Magnetic moments of Gd6Cu7Zn16 (I-42m)

The starting structure is that of Zr6Cu7Zn16 (Fm-3m), with Zr replaced by Gd.

Method
VASP relaxed the atoms and the lattice in PBE+U, with PBE PAW potentials (Cu, Zn, Gd), a 520 eV cutoff, Gaussian smearing of 0.1 eV, U = 6 eV on Gd f and 4×4×4 k-points along the computed cell's own vectors. The spins are collinear and spin–orbit coupling is left out, so no moment has an orbital part. An atom's moment is the part within a sphere round it, so the atoms' moments needn't add up to the cell's. In a test, a search of spin orders like the one below ended with antiparallel spins for three in four known antiferromagnets, and with parallel ones for seven in eight ferromagnets.

Computing times, on virtual CPUs of a shared Intel Xeon server
Method | k-points | Work | Runs | Total CPU time
PBE+U (VASP) | 4×4×4 | 1 cell of 29 atoms, relaxed | 6 | 66 h
A total includes any relaxation, mostly from another method's geometry, and further runs for band edges, spin states, other properties or references, whose cells and meshes can differ.

The relaxed crystal lies within 0.1 Å of the higher symmetry Fm-3m. In a test of crystals so near a higher symmetry, about one in twenty had stopped over 1 meV per atom short of its minimum. The PBE+U formation energy is against the pure elements, each relaxed by the same method, and has no fitted corrections. In a test on known compounds, such values lay typically 0.05 eV per atom from measured enthalpies, and over 0.18 in one case of ten. It doesn't show whether the crystal is stable against other compounds.

Structure
The crystal is tetragonal (I-42m). Its 29-atom cell in JSON:
{"lattice_angstrom": [[0.0, 6.3063, 6.3065], [6.3065, 0.0, 6.3065], [6.3065, 6.3063, 0.0]], "species": ["Cu", "Cu", "Cu", "Cu", "Cu", "Cu", "Cu", "Zn", "Zn", "Zn", "Zn", "Zn", "Zn", "Zn", "Zn", "Zn", "Zn", "Zn", "Zn", "Zn", "Zn", "Zn", "Zn", "Gd", "Gd", "Gd", "Gd", "Gd", "Gd"], "fractional": [[0.0, 0.0, 0.0], [0.0002, 0.9998, 0.5001], [0.5, 0.0, 0.5], [0.9998, 0.5001, 0.4999], [0.5001, 0.4999, 0.0002], [0.0, 0.5, 0.0], [0.4999, 0.0002, 0.9998], [0.8795, 0.8783, 0.3632], [0.8783, 0.3632, 0.879], [0.3632, 0.879, 0.8795], [0.879, 0.8795, 0.8783], [0.1205, 0.121, 0.6368], [0.121, 0.6368, 0.1217], [0.6368, 0.1217, 0.1205], [0.1217, 0.1205, 0.121], [0.6726, 0.672, 0.9829], [0.672, 0.9829, 0.6725], [0.9829, 0.6725, 0.6726], [0.6725, 0.6726, 0.672], [0.3274, 0.3275, 0.0171], [0.3275, 0.0171, 0.328], [0.0171, 0.328, 0.3274], [0.328, 0.3274, 0.3275], [0.7088, 0.71, 0.29], [0.2915, 0.7085, 0.2915], [0.71, 0.29, 0.2912], [0.29, 0.2912, 0.7088], [0.7085, 0.2915, 0.7085], [0.2912, 0.7088, 0.71]]}

Spin moments in μB, in the same order of atoms:
PBE+U: 0.00 −0.01 0.00 0.01 −0.01 0.00 0.01 0.00 0.00 0.00 0.00 0.00 0.00 0.00 0.00 0.00 0.00 0.00 0.00 0.00 0.00 0.00 0.00 6.97 6.96 −6.97 6.97 −6.96 −6.97

Results
Net spin moment of the 29-atom cell: PBE+U gives 0.00 μB
Formation energy: PBE+U gives −0.276 eV/atom
Volume: PBE+U gives 17.30 Å³ per atom

In PBE+U the state given has antiparallel spins that cancel, and no gap or one of under 0.1 eV. Its spins started with sizes of 7 μB on Gd. The crystal was first relaxed from a start with parallel spins, and two other patterns of signs were then tried at that geometry. The lower lay 3 meV per atom of Gd below the first state, so it was relaxed in its turn and is the one given. The first had parallel spins, with a net moment of 44.14 μB for this cell. So small a difference leaves the true order open. The relaxation kept the symmetry of the atoms and their starting spins. Any distortions of under 0.02 Å were then averaged out. The crystal started in the space group Fm-3m and ended in I-42m. That change may belong to this one state at 0 K, and need not be seen in a sample.